Relaxed structures: NbRu2Al

In NbRu2Al, one Ru atom in 16 was replaced by Ir, Pt or Pb. All runs used one cell of 32 atoms, in which the atoms and the lattice relaxed.

NbRu2Al (Fm-3m), relaxed in BEEF-vdW (VASP):
{"group": "Fm-3m", "cell": {"a": 6.195}, "sites": [["Al", "4b", 0, 0, 0.5], ["Nb", "4a", 0, 0, 0], ["Ru", "8c", 0.25, 0.25, 0.25]]}

Ir substituting for Ru in NbRu2Al (Fm-3m), 1 in 16, relaxed in r2SCAN (VASP):
{"group": "F-43m", "cell": {"a": 12.312}, "sites": [["Al", "16e", 0.1247, 0.1247, 0.3753], ["Al", "16e", 0.1256, 0.1256, 0.8744], ["Ir", "4a", 0, 0, 0], ["Nb", "16e", 0.125, 0.125, 0.625], ["Nb", "16e", 0.1261, 0.1261, 0.1261], ["Ru", "4b", 0, 0, 0.5], ["Ru", "4c", 0.25, 0.25, 0.25], ["Ru", "4d", 0.25, 0.25, 0.75], ["Ru", "24f", 0, 0, 0.2494], ["Ru", "24g", 0.0002, 0.25, 0.25]]}

Ir substituting for Ru in NbRu2Al (Fm-3m), 1 in 16, relaxed in PBEsol (VASP):
{"group": "F-43m", "cell": {"a": 12.25}, "sites": [["Al", "16e", 0.1247, 0.1247, 0.3753], ["Al", "16e", 0.1256, 0.1256, 0.8744], ["Ir", "4a", 0, 0, 0], ["Nb", "16e", 0.125, 0.125, 0.625], ["Nb", "16e", 0.1261, 0.1261, 0.1261], ["Ru", "4b", 0, 0, 0.5], ["Ru", "4c", 0.25, 0.25, 0.25], ["Ru", "4d", 0.25, 0.25, 0.75], ["Ru", "24f", 0, 0, 0.2494], ["Ru", "24g", 0.0002, 0.25, 0.25]]}

Ir substituting for Ru in NbRu2Al (Fm-3m), 1 in 16, relaxed in BEEF-vdW (VASP):
{"group": "F-43m", "cell": {"a": 12.393}, "sites": [["Al", "16e", 0.1247, 0.1247, 0.3753], ["Al", "16e", 0.1256, 0.1256, 0.8744], ["Ir", "4a", 0, 0, 0], ["Nb", "16e", 0.125, 0.125, 0.625], ["Nb", "16e", 0.1261, 0.1261, 0.1261], ["Ru", "4b", 0, 0, 0.5], ["Ru", "4c", 0.25, 0.25, 0.25], ["Ru", "4d", 0.25, 0.25, 0.75], ["Ru", "24f", 0, 0, 0.2494], ["Ru", "24g", 0.0002, 0.25, 0.25]]}

Pt substituting for Ru in NbRu2Al (Fm-3m), 1 in 16, relaxed in r2SCAN (VASP):
{"group": "F-43m", "cell": {"a": 12.328}, "sites": [["Al", "16e", 0.1243, 0.1243, 0.3757], ["Al", "16e", 0.1259, 0.1259, 0.8741], ["Nb", "16e", 0.1247, 0.1247, 0.6247], ["Nb", "16e", 0.127, 0.127, 0.127], ["Pt", "4a", 0, 0, 0], ["Ru", "4b", 0, 0, 0.5], ["Ru", "4c", 0.25, 0.25, 0.25], ["Ru", "4d", 0.25, 0.25, 0.75], ["Ru", "24f", 0, 0, 0.2496], ["Ru", "24g", 0, 0.25, 0.75]]}

Pt substituting for Ru in NbRu2Al (Fm-3m), 1 in 16, relaxed in PBEsol (VASP):
{"group": "F-43m", "cell": {"a": 12.263}, "sites": [["Al", "16e", 0.1243, 0.1243, 0.3757], ["Al", "16e", 0.126, 0.126, 0.874], ["Nb", "16e", 0.1248, 0.1248, 0.6248], ["Nb", "16e", 0.1271, 0.1271, 0.1271], ["Pt", "4a", 0, 0, 0], ["Ru", "4b", 0, 0, 0.5], ["Ru", "4c", 0.25, 0.25, 0.25], ["Ru", "4d", 0.25, 0.25, 0.75], ["Ru", "24f", 0, 0, 0.2493], ["Ru", "24g", 0, 0.25, 0.75]]}

Pt substituting for Ru in NbRu2Al (Fm-3m), 1 in 16, relaxed in BEEF-vdW (VASP):
{"group": "F-43m", "cell": {"a": 12.41}, "sites": [["Al", "16e", 0.1243, 0.1243, 0.3757], ["Al", "16e", 0.126, 0.126, 0.874], ["Nb", "16e", 0.1247, 0.1247, 0.6247], ["Nb", "16e", 0.1271, 0.1271, 0.1271], ["Pt", "4a", 0, 0, 0], ["Ru", "4b", 0, 0, 0.5], ["Ru", "4c", 0.25, 0.25, 0.25], ["Ru", "4d", 0.25, 0.25, 0.75], ["Ru", "24f", 0, 0, 0.2495], ["Ru", "24g", 0, 0.25, 0.75]]}

Pb substituting for Ru in NbRu2Al (Fm-3m), 1 in 16, relaxed in r2SCAN (VASP):
{"group": "F-43m", "cell": {"a": 12.411}, "sites": [["Al", "16e", 0.1238, 0.1238, 0.3762], ["Al", "16e", 0.131, 0.131, 0.869], ["Nb", "16e", 0.1236, 0.1236, 0.6236], ["Nb", "16e", 0.1289, 0.1289, 0.1289], ["Pb", "4a", 0, 0, 0], ["Ru", "4b", 0, 0, 0.5], ["Ru", "4c", 0.25, 0.25, 0.25], ["Ru", "4d", 0.25, 0.25, 0.75], ["Ru", "24f", 0, 0, 0.2507], ["Ru", "24g", 0, 0.25, 0.25]]}

Pb substituting for Ru in NbRu2Al (Fm-3m), 1 in 16, relaxed in PBEsol (VASP):
{"group": "F-43m", "cell": {"a": 12.346}, "sites": [["Al", "16e", 0.1238, 0.1238, 0.3762], ["Al", "16e", 0.131, 0.131, 0.869], ["Nb", "16e", 0.1236, 0.1236, 0.6236], ["Nb", "16e", 0.1292, 0.1292, 0.1292], ["Pb", "4a", 0, 0, 0], ["Ru", "4b", 0, 0, 0.5], ["Ru", "4c", 0.25, 0.25, 0.25], ["Ru", "4d", 0.25, 0.25, 0.75], ["Ru", "24f", 0, 0, 0.2503], ["Ru", "24g", 0, 0.25, 0.25]]}

Pb substituting for Ru in NbRu2Al (Fm-3m), 1 in 16, relaxed in BEEF-vdW (VASP):
{"group": "F-43m", "cell": {"a": 12.497}, "sites": [["Al", "16e", 0.1237, 0.1237, 0.3763], ["Al", "16e", 0.1312, 0.1312, 0.8688], ["Nb", "16e", 0.1235, 0.1235, 0.6235], ["Nb", "16e", 0.1293, 0.1293, 0.1293], ["Pb", "4a", 0, 0, 0], ["Ru", "4b", 0, 0, 0.5], ["Ru", "4c", 0.25, 0.25, 0.25], ["Ru", "4d", 0.25, 0.25, 0.75], ["Ru", "24f", 0, 0, 0.2504], ["Ru", "24g", 0, 0.25, 0.75]]}
